Relaxed structures: LiPd2Sn

In LiPd2Sn, one Pd atom in 16 was replaced by Fe, Co or Cu. All runs used one cell of 32 atoms, in which the atoms and the lattice relaxed.

Fe substituting for Pd in LiPd2Sn (Fm-3m), 1 in 16, spin-polarized, relaxed in r2SCAN (VASP):
{"group": "F-43m", "cell": {"a": 12.574}, "sites": [["Fe", "4d", 0.25, 0.25, 0.75], ["Li", "16e", 0.1242, 0.1242, 0.3758], ["Li", "16e", 0.1248, 0.1248, 0.8752], ["Pd", "4a", 0, 0, 0], ["Pd", "4b", 0, 0, 0.5], ["Pd", "4c", 0.25, 0.25, 0.25], ["Pd", "24f", 0, 0, 0.2513], ["Pd", "24g", 0.0028, 0.25, 0.25], ["Sn", "16e", 0.1245, 0.1245, 0.1245], ["Sn", "16e", 0.128, 0.128, 0.628]]}

Fe substituting for Pd in LiPd2Sn (Fm-3m), 1 in 16, spin-polarized, relaxed in PBEsol (GPAW):
{"group": "F-43m", "cell": {"a": 12.493}, "sites": [["Fe", "4d", 0.25, 0.25, 0.75], ["Li", "16e", 0.1239, 0.1239, 0.3761], ["Li", "16e", 0.1251, 0.1251, 0.8749], ["Pd", "4a", 0, 0, 0], ["Pd", "4b", 0, 0, 0.5], ["Pd", "4c", 0.25, 0.25, 0.25], ["Pd", "24f", 0, 0, 0.2512], ["Pd", "24g", 0.0021, 0.25, 0.25], ["Sn", "16e", 0.1245, 0.1245, 0.1245], ["Sn", "16e", 0.1282, 0.1282, 0.6282]]}

Co substituting for Pd in LiPd2Sn (Fm-3m), 1 in 16, spin-polarized, relaxed in r2SCAN (VASP):
{"group": "F-43m", "cell": {"a": 12.568}, "sites": [["Co", "4d", 0.25, 0.25, 0.75], ["Li", "16e", 0.1243, 0.1243, 0.3757], ["Li", "16e", 0.1259, 0.1259, 0.8741], ["Pd", "4a", 0, 0, 0], ["Pd", "4b", 0, 0, 0.5], ["Pd", "4c", 0.25, 0.25, 0.25], ["Pd", "24f", 0, 0, 0.2516], ["Pd", "24g", 0.0022, 0.25, 0.25], ["Sn", "16e", 0.1241, 0.1241, 0.1241], ["Sn", "16e", 0.1279, 0.1279, 0.6279]]}

Co substituting for Pd in LiPd2Sn (Fm-3m), 1 in 16, spin-polarized, relaxed in PBEsol (GPAW):
{"group": "F-43m", "cell": {"a": 12.477}, "sites": [["Co", "4d", 0.25, 0.25, 0.75], ["Li", "16e", 0.1243, 0.1243, 0.3757], ["Li", "16e", 0.1257, 0.1257, 0.8743], ["Pd", "4a", 0, 0, 0], ["Pd", "4b", 0, 0, 0.5], ["Pd", "4c", 0.25, 0.25, 0.25], ["Pd", "24f", 0, 0, 0.2518], ["Pd", "24g", 0.001, 0.25, 0.25], ["Sn", "16e", 0.1245, 0.1245, 0.1245], ["Sn", "16e", 0.1291, 0.1291, 0.6291]]}

Cu substituting for Pd in LiPd2Sn (Fm-3m), 1 in 16, relaxed in r2SCAN (VASP):
{"group": "F-43m", "cell": {"a": 12.58}, "sites": [["Cu", "4d", 0.25, 0.25, 0.75], ["Li", "16e", 0.1244, 0.1244, 0.3756], ["Li", "16e", 0.127, 0.127, 0.873], ["Pd", "4a", 0, 0, 0], ["Pd", "4b", 0, 0, 0.5], ["Pd", "4c", 0.25, 0.25, 0.25], ["Pd", "24f", 0, 0, 0.2507], ["Pd", "24g", 0.0022, 0.25, 0.25], ["Sn", "16e", 0.1245, 0.1245, 0.1245], ["Sn", "16e", 0.1268, 0.1268, 0.6268]]}

Cu substituting for Pd in LiPd2Sn (Fm-3m), 1 in 16, relaxed in PBEsol (GPAW):
{"group": "F-43m", "cell": {"a": 12.508}, "sites": [["Cu", "4d", 0.25, 0.25, 0.75], ["Li", "16e", 0.1242, 0.1242, 0.3758], ["Li", "16e", 0.1266, 0.1266, 0.8734], ["Pd", "4a", 0, 0, 0], ["Pd", "4b", 0, 0, 0.5], ["Pd", "4c", 0.25, 0.25, 0.25], ["Pd", "24f", 0, 0, 0.2506], ["Pd", "24g", 0.0021, 0.25, 0.25], ["Sn", "16e", 0.1245, 0.1245, 0.1245], ["Sn", "16e", 0.1267, 0.1267, 0.6267]]}
